Relaxed structures from a DFT study of interstitial W in Si2ON2 (Cmc21)

They can include metastable forms and reference structures, such as a clean host or a free molecule. Learned potentials proposed many of the starting structures, and made any amorphous part.

A periodic cell (N32O16Si32W, charge +4, net moment 2 μB), relaxed in HSE06:
81
Lattice="8.8846 -5.5009 0 -8.8846 -5.5009 0 0 -5.5009 -9.712" pbc="T T T"
O 0.003 -15.154 -9.667
O -4.431 -12.617 -9.41
O 4.436 -12.615 -9.41
O 0.002 -9.81 -9.434
W 0.003 -13.155 -9.164
N -1.751 -11.768 -9.026
N 1.756 -11.768 -9.025
N -6.938 -11.659 -8.96
N 6.943 -11.659 -8.961
N -2.504 -8.946 -8.975
N 2.507 -8.945 -8.975
N -2.184 -14.291 -8.914
N 2.189 -14.291 -8.915
O 0.003 -12.319 -7.316
Si -2.904 -9.053 -7.305
Si 2.909 -9.053 -7.305
Si -1.564 -6.337 -7.269
Si 1.569 -6.338 -7.269
Si -1.67 -11.804 -7.239
Si 1.675 -11.804 -7.238
O -4.492 -9.412 -7.208
O 4.496 -9.413 -7.208
Si -6.069 -9.08 -7.249
Si 6.073 -9.081 -7.249
O 0.002 -6.688 -7.083
N -2.514 -13.06 -6.509
N 2.519 -13.059 -6.508
N -6.985 -10.316 -6.518
N -1.957 -10.307 -6.548
N 1.962 -10.306 -6.549
N 6.99 -10.316 -6.517
N -2.526 -7.562 -6.54
N 2.532 -7.562 -6.539
Si -1.572 -10.162 -4.85
Si 1.576 -10.163 -4.851
Si -2.857 -7.411 -4.853
Si 2.862 -7.41 -4.852
Si -5.978 -7.413 -4.817
Si 5.983 -7.414 -4.818
Si -1.546 -4.663 -4.83
Si 1.551 -4.663 -4.831
O 0.003 -9.835 -4.666
O -4.417 -7.055 -4.584
O 4.423 -7.055 -4.584
O 0.003 -4.284 -4.563
N -1.922 -11.687 -4.119
N 1.927 -11.687 -4.118
N -6.354 -8.942 -4.112
N -2.52 -8.939 -4.118
N 2.524 -8.938 -4.119
N 6.359 -8.943 -4.112
N -1.857 -6.21 -4.095
N 1.862 -6.209 -4.094
Si -2.918 -9.103 -2.466
Si 2.922 -9.102 -2.467
Si -1.561 -6.353 -2.421
Si 1.566 -6.354 -2.42
Si -7.312 -6.345 -2.448
Si 7.317 -6.345 -2.449
Si -2.861 -3.588 -2.44
Si 2.865 -3.587 -2.441
O 0.002 -12.087 -2.136
O -4.464 -9.415 -2.136
O 4.468 -9.415 -2.137
O 0.002 -6.791 -1.897
N -2.002 -10.339 -1.694
N 2.006 -10.338 -1.696
N -6.395 -7.582 -1.674
N -2.513 -7.592 -1.688
N 2.518 -7.592 -1.687
N 6.399 -7.582 -1.675
N -1.908 -4.832 -1.689
N 1.913 -4.832 -1.69
Si -2.908 -7.414 -0.055
Si 2.914 -7.413 -0.054
Si -7.256 -4.714 -0.067
Si 7.261 -4.714 -0.066
Si -1.541 -4.607 -0.045
Si 1.546 -4.607 -0.046
Si -2.861 -1.927 -0.016
Si 2.866 -1.927 -0.015

A periodic cell (N32O16Si32W, charge +3, net moment 3 μB), relaxed in HSE06:
81
Lattice="8.8846 -5.5009 0 -8.8846 -5.5009 0 0 -5.5009 -9.712" pbc="T T T"
O -0.016 -15.305 -9.668
O -4.424 -12.672 -9.409
O 4.39 -12.67 -9.409
O -0.017 -9.807 -9.448
N -1.785 -11.776 -8.979
N 1.751 -11.776 -8.978
N -6.923 -11.686 -8.952
N 6.888 -11.687 -8.953
N -2.53 -8.967 -8.962
N 2.495 -8.967 -8.963
N -2.179 -14.326 -8.896
N 2.146 -14.327 -8.898
W -0.017 -13.283 -8.919
Si -2.951 -9.049 -7.296
Si 2.917 -9.049 -7.297
Si -1.59 -6.347 -7.27
Si 1.556 -6.348 -7.27
O -0.017 -12.079 -7.164
Si -1.677 -11.762 -7.211
Si 1.644 -11.762 -7.21
O -4.538 -9.394 -7.191
O 4.504 -9.393 -7.19
Si -6.115 -9.075 -7.248
Si 6.081 -9.075 -7.247
O -0.017 -6.7 -7.099
N -2.491 -13.061 -6.498
N 2.458 -13.061 -6.497
N -7.019 -10.32 -6.518
N -2.039 -10.287 -6.51
N 2.006 -10.286 -6.511
N 6.985 -10.32 -6.517
N -2.562 -7.557 -6.536
N 2.528 -7.558 -6.534
Si -2.903 -7.409 -4.852
Si 2.869 -7.408 -4.851
Si -1.598 -10.147 -4.837
Si 1.564 -10.148 -4.838
Si -6.029 -7.416 -4.814
Si 5.995 -7.417 -4.815
Si -1.572 -4.671 -4.829
Si 1.538 -4.672 -4.83
O -0.017 -9.825 -4.683
O -4.467 -7.073 -4.593
O 4.433 -7.073 -4.593
O -0.017 -4.325 -4.552
N -1.932 -11.679 -4.107
N 1.897 -11.679 -4.105
N -6.395 -8.939 -4.098
N -2.536 -8.923 -4.1
N 2.502 -8.923 -4.101
N 6.361 -8.938 -4.098
N -1.943 -6.191 -4.104
N 1.909 -6.191 -4.103
Si -2.924 -9.089 -2.447
Si 2.89 -9.088 -2.448
Si -7.329 -6.349 -2.436
Si -1.581 -6.343 -2.442
Si 1.547 -6.344 -2.441
Si 7.295 -6.348 -2.437
Si -2.881 -3.594 -2.428
Si 2.847 -3.593 -2.429
O -0.017 -12.102 -2.129
O -4.476 -9.407 -2.144
O 4.442 -9.406 -2.144
O -0.018 -6.696 -2.122
N -2.028 -10.347 -1.687
N 1.995 -10.347 -1.688
N -6.407 -7.586 -1.665
N -2.513 -7.586 -1.678
N 2.479 -7.587 -1.677
N 6.373 -7.586 -1.666
N -1.955 -4.842 -1.669
N 1.92 -4.842 -1.671
Si -7.285 -4.75 -0.059
Si 7.251 -4.749 -0.059
Si -2.881 -7.427 -0.035
Si 2.848 -7.426 -0.034
Si -1.562 -4.643 -0.025
Si 1.528 -4.643 -0.026
Si -2.904 -1.954 -0.007
Si 2.87 -1.954 -0.006

A periodic cell (N32O16Si32W, charge +2, net moment 2 μB), relaxed in HSE06:
81
Lattice="8.8846 -5.5009 0 -8.8846 -5.5009 0 0 -5.5009 -9.712" pbc="T T T"
O -0.017 -15.323 -9.633
O -0.017 -9.794 -9.461
O -4.413 -12.66 -9.428
O 4.381 -12.661 -9.428
N -6.917 -11.684 -8.955
N -1.811 -11.745 -8.978
N 1.778 -11.743 -8.977
N 6.884 -11.686 -8.956
N -2.535 -8.962 -8.961
N 2.501 -8.96 -8.962
N -2.249 -14.35 -8.899
N 2.21 -14.347 -8.899
W -0.012 -13.252 -8.89
Si -6.106 -9.073 -7.252
Si -2.944 -9.065 -7.291
Si 2.91 -9.063 -7.291
Si 6.071 -9.074 -7.251
Si -1.593 -6.346 -7.278
Si 1.559 -6.346 -7.277
Si -1.654 -11.793 -7.23
Si 1.621 -11.794 -7.228
O -4.529 -9.397 -7.157
O 4.493 -9.395 -7.154
O -0.017 -12.016 -7.087
O -0.017 -6.692 -7.102
N -2.504 -13.064 -6.493
N 2.473 -13.063 -6.492
N -7.007 -10.325 -6.519
N -2.047 -10.309 -6.514
N 2.013 -10.308 -6.515
N 6.972 -10.327 -6.518
N -2.552 -7.565 -6.535
N 2.518 -7.564 -6.534
Si -1.599 -10.16 -4.852
Si 1.565 -10.16 -4.852
Si -2.896 -7.417 -4.853
Si 2.862 -7.415 -4.852
Si -6.025 -7.417 -4.818
Si 5.991 -7.418 -4.819
Si -1.575 -4.672 -4.836
Si 1.541 -4.671 -4.837
O -0.017 -9.841 -4.686
O -4.459 -7.084 -4.584
O 4.426 -7.084 -4.585
O -0.017 -4.329 -4.564
N -1.941 -11.681 -4.102
N 1.908 -11.68 -4.1
N -6.399 -8.937 -4.097
N -2.526 -8.929 -4.101
N 2.491 -8.928 -4.103
N 6.364 -8.938 -4.096
N -1.947 -6.19 -4.108
N 1.913 -6.188 -4.107
Si -2.918 -9.086 -2.446
Si 2.883 -9.084 -2.448
Si -7.326 -6.344 -2.431
Si -1.583 -6.342 -2.443
Si 1.549 -6.342 -2.442
Si 7.293 -6.345 -2.433
Si -2.881 -3.592 -2.428
Si 2.847 -3.59 -2.428
O -4.474 -9.412 -2.159
O 4.439 -9.411 -2.159
O -0.017 -6.689 -2.157
O -0.017 -12.108 -2.139
N -2.02 -10.343 -1.684
N 1.986 -10.341 -1.685
N -6.403 -7.582 -1.664
N -2.524 -7.579 -1.691
N 2.492 -7.578 -1.689
N 6.37 -7.583 -1.665
N -1.951 -4.837 -1.674
N 1.917 -4.835 -1.676
Si -2.857 -7.429 -0.031
Si 2.824 -7.427 -0.03
Si -7.289 -4.732 -0.048
Si 7.254 -4.732 -0.047
Si -1.567 -4.643 -0.022
Si 1.534 -4.642 -0.023
Si -2.916 -1.949 -0.004
Si 2.883 -1.947 -0.003

A periodic cell (N32O16Si32W, charge +1, net moment 3 μB), relaxed in HSE06:
81
Lattice="8.8846 -5.5009 0 -8.8846 -5.5009 0 0 -5.5009 -9.712" pbc="T T T"
O -4.512 -12.642 -9.677
Si 1.372 -10.076 -9.694
Si 7.341 -10.122 -9.708
Si -2.896 -7.355 -9.696
Si -1.573 -10.134 -9.565
O 0.038 -15.328 -9.513
O 4.424 -12.513 -9.485
N 1.87 -11.671 -9.053
N -2.481 -14.387 -8.967
N 2.539 -14.431 -9.017
N -6.955 -11.711 -9.012
N 6.951 -11.632 -8.964
N 2.505 -8.975 -8.965
N -2.548 -8.869 -8.954
N -2.1 -11.639 -8.937
O -0.108 -10.019 -8.876
Si 1.526 -11.827 -7.366
Si -1.594 -11.794 -7.292
Si -6.009 -9.068 -7.338
Si 2.903 -9.119 -7.313
Si 6.036 -9.052 -7.289
Si -2.881 -9.024 -7.266
Si 1.593 -6.359 -7.326
Si -1.541 -6.295 -7.294
O -0.033 -12.173 -7.057
O 4.477 -9.424 -7.053
O 0.021 -6.657 -7.06
O -4.445 -9.354 -7.025
N 2.475 -13.063 -6.597
N -6.915 -10.338 -6.602
N 1.966 -10.35 -6.566
N 2.536 -7.596 -6.576
N -2.503 -13.043 -6.528
N -1.961 -10.281 -6.527
N 6.995 -10.276 -6.537
N -2.48 -7.514 -6.527
Si 1.6 -10.188 -4.906
Si -1.545 -10.117 -4.877
Si 2.914 -7.466 -4.912
Si -5.981 -7.424 -4.943
Si 6.04 -7.385 -4.863
Si -2.842 -7.348 -4.858
Si 1.635 -4.707 -4.931
Si -1.514 -4.622 -4.874
O 0.037 -9.853 -4.625
O -4.427 -7.053 -4.641
O 4.467 -7.12 -4.599
O 0.074 -4.328 -4.619
N -6.28 -8.969 -4.204
N 1.966 -6.231 -4.19
N 1.947 -11.716 -4.149
N -1.958 -11.615 -4.105
N 2.568 -8.98 -4.14
N 6.489 -8.869 -4.083
N -2.427 -8.85 -4.107
N -1.926 -6.099 -4.076
Si 2.966 -9.116 -2.47
Si 1.643 -6.399 -2.517
Si -7.297 -6.306 -2.499
Si 2.981 -3.649 -2.545
Si -2.783 -8.986 -2.444
Si -1.47 -6.283 -2.427
Si 7.26 -6.25 -2.442
Si -2.796 -3.529 -2.424
O -0.024 -12.194 -2.193
O -4.358 -9.313 -2.189
O 0.074 -6.699 -2.226
O -4.339 -3.977 -2.194
W 0.37 -3.38 -1.858
N 1.989 -4.862 -1.81
N 2.005 -10.355 -1.712
N -1.897 -10.248 -1.681
N -6.598 -7.722 -1.727
N 2.584 -7.601 -1.735
N -2.442 -7.477 -1.677
N 6.385 -7.509 -1.665
N -1.635 -4.659 -1.651
Si -2.914 -7.399 -0.022
Si 2.861 -7.383 -0.04
Si -7.279 -4.676 -0.031
Si 2.801 -1.992 -0.033

A periodic cell (N32O16Si32W, net moment 2 μB), relaxed in HSE06:
81
Lattice="8.8846 -5.5009 0 -8.8846 -5.5009 0 0 -5.5009 -9.712" pbc="T T T"
O 0.025 -15.351 -9.46
O -4.448 -12.63 -9.489
O 4.44 -12.603 -9.491
O 0.008 -9.897 -9.49
N 2.536 -14.477 -9.018
N -2.472 -14.411 -9.002
N -6.95 -11.742 -9.019
N -1.988 -11.663 -8.975
N 1.948 -11.74 -8.966
N 6.937 -11.663 -9.002
N 2.509 -8.981 -8.968
N -2.475 -8.907 -8.976
Si 1.558 -11.854 -7.318
Si -1.643 -11.797 -7.318
Si -6.003 -9.168 -7.349
Si 2.902 -9.124 -7.303
Si 6.035 -9.091 -7.329
Si -2.861 -9.034 -7.312
Si 1.565 -6.408 -7.347
Si -1.541 -6.325 -7.334
O -0.048 -12.229 -7.08
O 4.479 -9.465 -7.065
O 0.002 -6.768 -7.124
O -4.436 -9.365 -7.05
N -7.008 -10.369 -6.657
N -1.954 -10.296 -6.555
N 7.106 -10.255 -6.62
N 2.512 -7.612 -6.566
N -2.507 -7.52 -6.57
W 0.158 -14.528 -6.479
N 2.252 -13.242 -6.51
N -2.47 -13.088 -6.542
N 1.972 -10.385 -6.546
Si -1.584 -10.156 -4.874
Si 1.578 -10.21 -4.868
Si -2.863 -7.362 -4.891
Si 2.836 -7.411 -4.88
Si 5.999 -7.435 -4.859
Si -6.051 -7.51 -4.85
O -4.477 -7.119 -4.761
O 0.002 -9.884 -4.667
O 4.422 -7.107 -4.658
Si -1.274 -4.547 -4.732
Si 1.28 -4.587 -4.648
N -1.914 -6.137 -4.157
N -1.974 -11.663 -4.127
N 1.939 -11.73 -4.124
N -6.358 -8.994 -4.071
N 2.487 -8.951 -4.139
N -2.486 -8.891 -4.139
N 6.407 -8.917 -4.112
N 1.869 -6.201 -4.143
O -0.022 -4.519 -3.564
Si -2.844 -9.052 -2.462
Si 2.864 -9.102 -2.468
Si 1.527 -6.354 -2.458
Si -1.533 -6.293 -2.476
Si 7.313 -6.326 -2.459
Si -2.875 -3.579 -2.453
Si -7.315 -6.38 -2.449
Si 2.907 -3.637 -2.418
O -0.006 -12.176 -2.216
O -4.399 -9.414 -2.175
O 4.435 -9.402 -2.223
O -0.012 -6.743 -2.095
N 1.951 -10.361 -1.715
N -1.903 -10.297 -1.717
N -6.392 -7.622 -1.692
N 2.483 -7.601 -1.715
N 6.377 -7.557 -1.702
N -2.503 -7.537 -1.724
N 2.019 -4.894 -1.653
N -1.997 -4.828 -1.668
Si 2.881 -7.456 -0.057
Si -2.876 -7.41 -0.058
Si -7.293 -4.719 -0.047
Si -1.578 -4.666 -0.029
Si 1.583 -4.719 -0.017
Si 7.329 -4.66 -0.044
Si 2.874 -1.974 -0.033
Si -2.869 -1.908 -0.035

A periodic cell (N32O16Si32W, charge -1, net moment 1 μB), relaxed in HSE06:
81
Lattice="8.8846 -5.5009 0 -8.8846 -5.5009 0 0 -5.5009 -9.712" pbc="T T T"
O 0.026 -15.354 -9.512
O -4.453 -12.632 -9.508
O 4.433 -12.609 -9.496
O 0.012 -9.907 -9.498
N 2.536 -14.485 -9.022
N -2.474 -14.395 -9.017
N -6.954 -11.755 -9.024
N -2 -11.652 -8.975
N 1.94 -11.748 -8.953
N 6.931 -11.653 -9.011
N 2.506 -8.989 -8.961
N -2.462 -8.893 -8.974
Si -6 -9.188 -7.35
Si 1.546 -11.882 -7.304
Si -1.656 -11.799 -7.315
Si 2.897 -9.136 -7.295
Si 6.039 -9.087 -7.338
Si -2.848 -9.015 -7.309
Si 1.566 -6.408 -7.34
Si -1.532 -6.296 -7.335
O 0.001 -6.798 -7.17
O -0.066 -12.228 -7.085
O 4.476 -9.472 -7.084
O -4.422 -9.347 -7.07
N -6.944 -10.405 -6.66
N -2.533 -13.062 -6.556
N -1.946 -10.285 -6.558
N 7.098 -10.24 -6.648
N 2.497 -7.633 -6.558
N -2.497 -7.504 -6.572
N 2.265 -13.257 -6.51
N 1.966 -10.401 -6.545
W -8.698 -9.096 -6.461
Si 1.582 -10.226 -4.866
Si -1.587 -10.148 -4.876
Si 2.819 -7.407 -4.873
Si 5.989 -7.444 -4.859
Si -2.851 -7.33 -4.892
Si -6.053 -7.538 -4.846
O -4.475 -7.126 -4.759
O 0.004 -9.901 -4.661
Si -1.181 -4.479 -4.732
O 4.408 -7.112 -4.646
Si 1.223 -4.574 -4.63
N -1.896 -6.107 -4.17
N -1.994 -11.653 -4.135
N 1.946 -11.742 -4.12
N -6.339 -9.02 -4.058
N 2.482 -8.96 -4.136
N -2.476 -8.873 -4.143
N 6.399 -8.918 -4.105
N 1.854 -6.205 -4.132
O -0.012 -4.517 -3.454
Si 2.859 -9.105 -2.465
Si -2.833 -9.031 -2.466
Si -7.318 -6.392 -2.45
Si 1.52 -6.352 -2.456
Si -1.516 -6.259 -2.497
Si 7.3 -6.321 -2.47
Si -2.879 -3.571 -2.459
Si 2.917 -3.645 -2.415
O -0.016 -12.165 -2.228
O -4.384 -9.394 -2.159
O 4.43 -9.394 -2.209
O -0.014 -6.745 -2.065
N 1.96 -10.376 -1.716
N -1.907 -10.291 -1.726
N -6.406 -7.636 -1.686
N 2.469 -7.609 -1.709
N -2.493 -7.513 -1.738
N 6.369 -7.549 -1.7
N -2.011 -4.817 -1.659
N 2.048 -4.91 -1.638
Si 2.87 -7.462 -0.054
Si -2.875 -7.399 -0.074
Si -7.291 -4.731 -0.045
Si -1.58 -4.659 -0.028
Si 1.588 -4.73 -0.014
Si 7.324 -4.651 -0.05
Si 2.866 -1.983 -0.032
Si -2.87 -1.898 -0.035

A periodic cell (N32O16Si32W, charge -2), relaxed in HSE06:
81
Lattice="8.8846 -5.5009 0 -8.8846 -5.5009 0 0 -5.5009 -9.712" pbc="T T T"
O 0.005 -15.203 -9.53
O -4.486 -12.595 -9.491
O 4.489 -12.591 -9.493
O 0.002 -9.948 -9.497
N -2.541 -14.434 -9.002
N 2.553 -14.44 -9.006
N -7.031 -11.677 -9.018
N -1.995 -11.689 -8.957
N 1.994 -11.697 -8.957
N 7.034 -11.669 -9.014
N -2.449 -8.914 -8.963
N 2.455 -8.921 -8.964
O 0.003 -7.372 -7.377
Si 1.589 -11.85 -7.304
Si -1.592 -11.843 -7.303
Si -5.954 -9.144 -7.328
Si 5.959 -9.136 -7.325
Si -2.797 -9.023 -7.286
Si 2.803 -9.033 -7.287
Si 1.322 -6.351 -7.321
Si -1.311 -6.343 -7.317
O -0.003 -12.209 -7.101
O -4.377 -9.359 -7.065
O 4.383 -9.366 -7.066
W 0.008 -4.101 -6.658
N -6.857 -10.385 -6.614
N 6.867 -10.373 -6.604
N -2.438 -7.525 -6.554
N 2.442 -7.535 -6.554
N 2.422 -13.154 -6.545
N -2.434 -13.141 -6.545
N -1.928 -10.333 -6.545
N 1.933 -10.342 -6.546
Si -1.578 -10.169 -4.868
Si 1.583 -10.175 -4.869
Si -6.027 -7.483 -4.867
Si 6.024 -7.474 -4.865
Si -2.836 -7.359 -4.903
Si 2.835 -7.363 -4.903
O -4.447 -7.127 -4.697
O 4.444 -7.119 -4.689
Si -1.244 -4.592 -4.729
Si 1.238 -4.596 -4.721
O 0.003 -9.887 -4.617
N -1.971 -11.681 -4.125
N 1.971 -11.688 -4.126
N -6.421 -8.948 -4.088
N -2.482 -8.905 -4.135
N 2.488 -8.91 -4.137
N 6.421 -8.939 -4.089
N -1.908 -6.16 -4.116
N 1.901 -6.168 -4.116
O -0.003 -4.514 -3.533
Si 2.867 -9.053 -2.467
Si -2.863 -9.048 -2.466
Si -7.304 -6.33 -2.455
Si -1.53 -6.302 -2.455
Si 1.531 -6.309 -2.453
Si 7.306 -6.324 -2.455
Si -2.862 -3.581 -2.442
Si 2.865 -3.587 -2.442
O 0.001 -12.121 -2.232
O -4.432 -9.375 -2.214
O 4.436 -9.373 -2.213
O -0.001 -6.739 -2.066
N -1.944 -10.303 -1.712
N 1.95 -10.31 -1.714
N -6.404 -7.575 -1.685
N 2.505 -7.553 -1.7
N 6.405 -7.568 -1.684
N -2.505 -7.547 -1.7
N 2.017 -4.852 -1.644
N -2.013 -4.845 -1.644
Si -2.913 -7.417 -0.038
Si 2.917 -7.421 -0.039
Si -7.311 -4.658 -0.037
Si -1.585 -4.688 -0.008
Si 1.588 -4.694 -0.008
Si 7.319 -4.653 -0.035
Si -2.806 -1.897 -0.004
Si 2.81 -1.905 -0.006

A periodic cell (N32O16Si32W, charge -3, net moment 1 μB), relaxed in HSE06:
81
Lattice="8.8846 -5.5009 0 -8.8846 -5.5009 0 0 -5.5009 -9.712" pbc="T T T"
O -0.007 -15.191 -9.508
O -4.493 -12.572 -9.509
O 4.478 -12.574 -9.51
O -0.007 -9.937 -9.517
N -2.563 -14.416 -8.993
N 2.548 -14.415 -8.993
N -7.017 -11.651 -9.012
N -1.996 -11.672 -8.959
N 1.983 -11.672 -8.959
N 7.001 -11.65 -9.012
N -2.447 -8.894 -8.972
N 2.434 -8.894 -8.971
O -0.008 -7.448 -7.526
Si -1.597 -11.841 -7.299
Si 1.583 -11.841 -7.3
Si -5.943 -9.109 -7.301
Si 5.929 -9.108 -7.301
Si -2.772 -8.999 -7.287
Si 2.757 -8.999 -7.286
Si -1.27 -6.337 -7.314
Si 1.254 -6.336 -7.314
O -0.007 -12.235 -7.104
O -4.348 -9.308 -7.079
O 4.334 -9.304 -7.076
W -0.007 -4.253 -6.763
N -2.527 -13.07 -6.554
N 2.513 -13.07 -6.554
N -6.749 -10.38 -6.573
N 6.733 -10.381 -6.573
N -1.907 -10.315 -6.55
N 1.893 -10.316 -6.55
N -2.397 -7.522 -6.532
N 2.379 -7.522 -6.532
Si -1.584 -10.154 -4.87
Si 1.57 -10.153 -4.869
Si -6.011 -7.451 -4.871
Si 5.995 -7.449 -4.87
Si -2.828 -7.343 -4.898
Si 2.813 -7.343 -4.899
Si -1.254 -4.599 -4.797
Si 1.238 -4.6 -4.796
O -4.432 -7.11 -4.655
O 4.417 -7.106 -4.657
O -0.007 -9.876 -4.593
N -1.993 -11.658 -4.123
N 1.979 -11.658 -4.123
N -6.445 -8.914 -4.107
N -2.482 -8.892 -4.131
N 2.469 -8.892 -4.13
N 6.428 -8.913 -4.108
N -1.92 -6.142 -4.106
N 1.904 -6.144 -4.106
O -0.008 -4.48 -3.588
Si -2.873 -9.025 -2.464
Si 2.858 -9.026 -2.463
Si -7.309 -6.298 -2.455
Si -1.539 -6.277 -2.456
Si 1.523 -6.277 -2.456
Si 7.294 -6.298 -2.454
Si -2.86 -3.557 -2.465
Si 2.844 -3.558 -2.464
O -0.008 -12.086 -2.244
O -4.448 -9.344 -2.232
O 4.433 -9.344 -2.231
O -0.008 -6.703 -2.062
N -1.96 -10.281 -1.704
N 1.944 -10.281 -1.703
N -6.418 -7.55 -1.69
N 6.403 -7.55 -1.69
N -2.506 -7.528 -1.694
N 2.49 -7.529 -1.695
N -2.024 -4.82 -1.649
N 2.009 -4.821 -1.649
Si -2.919 -7.403 -0.032
Si 2.904 -7.404 -0.032
Si -1.594 -4.671 -0.013
Si 1.58 -4.671 -0.012
Si -7.312 -4.638 -0.014
Si 7.297 -4.638 -0.014
Si -2.815 -1.879 -0.007
Si 2.8 -1.879 -0.007

A periodic cell (N32O16Si32W, charge -4), relaxed in HSE06:
81
Lattice="8.8846 -5.5009 0 -8.8846 -5.5009 0 0 -5.5009 -9.712" pbc="T T T"
Si -7.305 -10.143 -9.691
Si 7.29 -10.143 -9.69
O -0.007 -15.202 -9.488
O -4.49 -12.576 -9.526
O 4.476 -12.577 -9.527
O -0.007 -9.956 -9.521
N -2.571 -14.405 -8.99
N 2.555 -14.404 -8.99
N -6.99 -11.652 -8.998
N -2.004 -11.664 -8.96
N 1.99 -11.664 -8.96
N 6.975 -11.652 -8.998
N -2.433 -8.887 -8.98
N 2.419 -8.887 -8.98
O -0.006 -7.491 -7.584
Si -1.598 -11.831 -7.301
Si 1.582 -11.831 -7.3
Si -5.929 -9.085 -7.289
Si 5.915 -9.084 -7.289
Si -2.741 -8.978 -7.292
Si 2.727 -8.978 -7.292
Si -1.248 -6.341 -7.279
Si 1.235 -6.34 -7.279
O -0.008 -12.212 -7.122
O -4.317 -9.229 -7.121
O 4.302 -9.231 -7.119
W -0.008 -4.397 -6.82
N -2.538 -13.037 -6.554
N 2.521 -13.038 -6.554
N -6.615 -10.361 -6.521
N 6.601 -10.359 -6.519
N -1.898 -10.305 -6.549
N 1.883 -10.305 -6.55
N -2.374 -7.524 -6.511
N 2.361 -7.524 -6.512
Si -1.585 -10.146 -4.867
Si 1.571 -10.147 -4.868
Si -6.034 -7.457 -4.869
Si 6.018 -7.456 -4.869
Si -2.847 -7.354 -4.896
Si 2.833 -7.354 -4.896
Si -1.27 -4.668 -4.863
Si 1.253 -4.669 -4.862
O -0.007 -9.864 -4.587
O -4.451 -7.132 -4.648
O 4.436 -7.129 -4.647
N -1.985 -11.65 -4.118
N 1.971 -11.651 -4.118
N -6.487 -8.91 -4.109
N -2.493 -8.9 -4.12
N 2.479 -8.9 -4.121
N 6.47 -8.909 -4.108
N -1.961 -6.159 -4.092
N 1.945 -6.161 -4.092
O -0.008 -4.567 -3.632
Si -2.88 -9.026 -2.453
Si 2.865 -9.026 -2.453
Si -1.534 -6.271 -2.463
Si 1.518 -6.272 -2.463
Si -2.84 -3.553 -2.479
Si 2.824 -3.554 -2.48
Si -7.307 -6.287 -2.446
Si 7.292 -6.286 -2.446
O -0.008 -12.069 -2.234
O -4.462 -9.337 -2.238
O 4.446 -9.337 -2.238
O -0.008 -6.721 -2.061
N -1.966 -10.277 -1.683
N 1.95 -10.277 -1.683
N -6.421 -7.547 -1.693
N -2.503 -7.526 -1.695
N 2.487 -7.526 -1.695
N 6.406 -7.547 -1.693
N -2.017 -4.817 -1.651
N 2.002 -4.818 -1.651
Si -2.916 -7.403 -0.034
Si 2.901 -7.403 -0.034
Si -1.594 -4.668 -0.015
Si 1.58 -4.668 -0.016
Si -2.814 -1.874 -0.009
Si 2.8 -1.874 -0.009

A periodic cell (N32O16Si32W, charge +5, net moment 1 μB), relaxed in HSE06:
81
Lattice="8.8846 -5.5009 0 -8.8846 -5.5009 0 0 -5.5009 -9.712" pbc="T T T"
O 0.003 -15.016 -9.629
W 0.003 -13.066 -9.383
O -4.463 -12.581 -9.408
O 4.469 -12.579 -9.407
O 0.003 -9.878 -9.429
N -1.77 -11.784 -9.066
N 1.774 -11.784 -9.065
N -6.972 -11.648 -8.957
N 6.977 -11.649 -8.958
N -2.493 -8.932 -8.967
N 2.496 -8.931 -8.967
N -2.254 -14.3 -8.924
N 2.258 -14.299 -8.925
O 0.003 -12.376 -7.494
Si -1.673 -11.829 -7.267
Si 1.678 -11.829 -7.266
Si -2.885 -9.058 -7.294
Si 2.89 -9.057 -7.295
Si -1.557 -6.334 -7.256
Si 1.562 -6.334 -7.256
O -4.47 -9.421 -7.187
O 4.474 -9.422 -7.187
Si -6.045 -9.093 -7.238
Si 6.05 -9.093 -7.237
O 0.002 -6.686 -7.058
N -1.926 -10.328 -6.569
N 1.931 -10.327 -6.57
N -2.515 -13.067 -6.514
N 2.52 -13.066 -6.513
N -6.977 -10.317 -6.507
N 6.982 -10.318 -6.505
N -2.511 -7.566 -6.534
N 2.517 -7.566 -6.533
Si -1.566 -10.177 -4.861
Si 1.57 -10.177 -4.861
Si -5.964 -7.411 -4.82
Si -2.845 -7.418 -4.849
Si 2.85 -7.418 -4.848
Si 5.969 -7.412 -4.821
Si -1.543 -4.659 -4.819
Si 1.548 -4.659 -4.82
O 0.002 -9.843 -4.659
O 4.409 -7.05 -4.581
O -4.403 -7.05 -4.582
O 0.003 -4.272 -4.555
N -1.928 -11.692 -4.122
N 1.932 -11.692 -4.121
N -2.517 -8.951 -4.126
N 2.52 -8.95 -4.128
N -6.339 -8.944 -4.114
N 6.344 -8.945 -4.113
N -1.827 -6.221 -4.067
N 1.832 -6.22 -4.067
Si -2.912 -9.122 -2.479
Si 2.916 -9.121 -2.48
Si -7.321 -6.353 -2.456
Si 7.325 -6.353 -2.456
Si -1.611 -6.338 -2.389
Si 1.617 -6.338 -2.388
Si -2.877 -3.574 -2.444
Si 2.882 -3.573 -2.445
O 0.002 -12.121 -2.144
O -4.454 -9.422 -2.124
O 4.458 -9.424 -2.125
N -1.965 -10.333 -1.698
N 1.969 -10.332 -1.699
N -6.391 -7.576 -1.675
N -2.512 -7.61 -1.681
N 2.519 -7.61 -1.68
N 6.395 -7.576 -1.676
N -1.915 -4.815 -1.687
N 1.921 -4.815 -1.687
O 0.002 -6.765 -1.632
Si -2.96 -7.429 -0.059
Si 2.966 -7.427 -0.058
Si -7.227 -4.697 -0.062
Si 7.231 -4.697 -0.061
Si -1.553 -4.592 -0.046
Si 1.558 -4.591 -0.046
Si -2.835 -1.913 -0.015
Si 2.841 -1.913 -0.014
